Relaxed structures: NaLiSe2

Superlattices of NaLiSe2 and RbLiSe2 were built with (0001) interfaces. Each has n planes of Na and then n of Rb, and n was varied. Indices refer to the conventional cell of the ordered crystal (P63/mmc). Each stands free: its atoms and lattice relaxed, so the two kinds of layer share one in-plane lattice. The two pure crystals are given unstrained, in the same structure.

RbNaLi2Se4 (P-6m2), 3 + 3 superlattice, unstable to distortion according to a learned potential, relaxed in PBEsol (VASP):
{"group": "P-6m2", "cell": {"a": 4.831, "c": 29.757}, "sites": [["Li", "2i", "2/3", "1/3", 0.0839], ["Li", "2i", "2/3", "1/3", 0.2516], ["Li", "2i", "2/3", "1/3", 0.4172], ["Na", "1b", 0, 0, 0.5], ["Na", "2h", "1/3", "2/3", 0.334], ["Rb", "1c", "1/3", "2/3", 0], ["Rb", "2g", 0, 0, 0.1679], ["Se", "2g", 0, 0, 0.0425], ["Se", "2g", 0, 0, 0.2932], ["Se", "2g", 0, 0, 0.3761], ["Se", "2h", "1/3", "2/3", 0.1255], ["Se", "2h", "1/3", "2/3", 0.2106], ["Se", "2h", "1/3", "2/3", 0.4585]]}
